Relaxed structures: Mg2Cu3Ge

In Mg2Cu3Ge, one Cu atom in 18 was replaced by Fe or Ni. All runs used one cell of 36 atoms, in which the atoms and the lattice relaxed.

Fe substituting for Cu in Mg2Cu3Ge (P63/mmc), 1 in 18, spin-polarized, relaxed in r2SCAN:
{"group": "Amm2", "cell": {"a": 7.973, "b": 15.077, "c": 8.707}, "sites": [["Cu", "2b", 0.5, 0, 0.5012], ["Cu", "4d", 0, 0.082, 0.9245], ["Cu", "4d", 0, 0.0857, 0.4201], ["Cu", "4d", 0, 0.1657, 0.6635], ["Cu", "4d", 0, 0.2479, 0.4187], ["Cu", "4e", 0.5, 0.0813, 0.7469], ["Cu", "4e", 0.5, 0.0857, 0.2476], ["Cu", "4e", 0.5, 0.1668, 0.0031], ["Cu", "4e", 0.5, 0.2478, 0.2474], ["Fe", "2a", 0, 0, 0.1681], ["Ge", "4c", 0.249, 0, 0.3292], ["Ge", "8f", 0.2504, 0.1675, 0.8328], ["Mg", "4c", 0.1869, 0, 0.6678], ["Mg", "4c", 0.3138, 0, 0.9993], ["Mg", "8f", 0.1877, 0.1676, 0.1654], ["Mg", "8f", 0.3128, 0.1664, 0.5004]]}

Fe substituting for Cu in Mg2Cu3Ge (P63/mmc), 1 in 18, spin-polarized, relaxed in PBEsol:
{"group": "Amm2", "cell": {"a": 7.921, "b": 15.009, "c": 8.691}, "sites": [["Cu", "2b", 0.5, 0, 0.4992], ["Cu", "4d", 0, 0.0817, 0.9259], ["Cu", "4d", 0, 0.0854, 0.4231], ["Cu", "4d", 0, 0.1659, 0.6643], ["Cu", "4d", 0, 0.2479, 0.4192], ["Cu", "4e", 0.5, 0.0813, 0.7455], ["Cu", "4e", 0.5, 0.0857, 0.2478], ["Cu", "4e", 0.5, 0.1662, 0.003], ["Cu", "4e", 0.5, 0.2473, 0.2471], ["Fe", "2a", 0, 0, 0.1686], ["Ge", "4c", 0.2457, 0, 0.3259], ["Ge", "8f", 0.2505, 0.1678, 0.8325], ["Mg", "4c", 0.1869, 0, 0.6676], ["Mg", "4c", 0.3114, 0, 0.9998], ["Mg", "8f", 0.1857, 0.1658, 0.1655], ["Mg", "8f", 0.3128, 0.1668, 0.5005]]}

Ni substituting for Cu in Mg2Cu3Ge (P63/mmc), 1 in 18, relaxed in r2SCAN:
{"group": "Amm2", "cell": {"a": 7.944, "b": 15.035, "c": 8.696}, "sites": [["Cu", "2b", 0.5, 0, 0.5011], ["Cu", "4d", 0, 0.0812, 0.9219], ["Cu", "4d", 0, 0.0855, 0.4216], ["Cu", "4d", 0, 0.1668, 0.6635], ["Cu", "4d", 0, 0.2481, 0.419], ["Cu", "4e", 0.5, 0.0813, 0.7461], ["Cu", "4e", 0.5, 0.0852, 0.248], ["Cu", "4e", 0.5, 0.1661, 0.0038], ["Cu", "4e", 0.5, 0.2476, 0.2477], ["Ge", "4c", 0.2456, 0, 0.3286], ["Ge", "8f", 0.2503, 0.1673, 0.8329], ["Mg", "4c", 0.1873, 0, 0.6667], ["Mg", "4c", 0.3098, 0, 0.0006], ["Mg", "8f", 0.1853, 0.1647, 0.1662], ["Mg", "8f", 0.3123, 0.1668, 0.5], ["Ni", "2a", 0, 0, 0.1674]]}

Ni substituting for Cu in Mg2Cu3Ge (P63/mmc), 1 in 18, relaxed in PBEsol:
{"group": "Amm2", "cell": {"a": 7.913, "b": 14.997, "c": 8.674}, "sites": [["Cu", "2b", 0.5, 0, 0.5012], ["Cu", "4d", 0, 0.0811, 0.9217], ["Cu", "4d", 0, 0.0855, 0.4216], ["Cu", "4d", 0, 0.1668, 0.6635], ["Cu", "4d", 0, 0.2481, 0.419], ["Cu", "4e", 0.5, 0.0813, 0.7462], ["Cu", "4e", 0.5, 0.0852, 0.248], ["Cu", "4e", 0.5, 0.1661, 0.0038], ["Cu", "4e", 0.5, 0.2476, 0.2476], ["Ge", "4c", 0.2457, 0, 0.3289], ["Ge", "8f", 0.2503, 0.1672, 0.833], ["Mg", "4c", 0.1871, 0, 0.6666], ["Mg", "4c", 0.3101, 0, 0.0006], ["Mg", "8f", 0.1851, 0.1647, 0.1663], ["Mg", "8f", 0.3126, 0.1668, 0.4999], ["Ni", "2a", 0, 0, 0.1671]]}
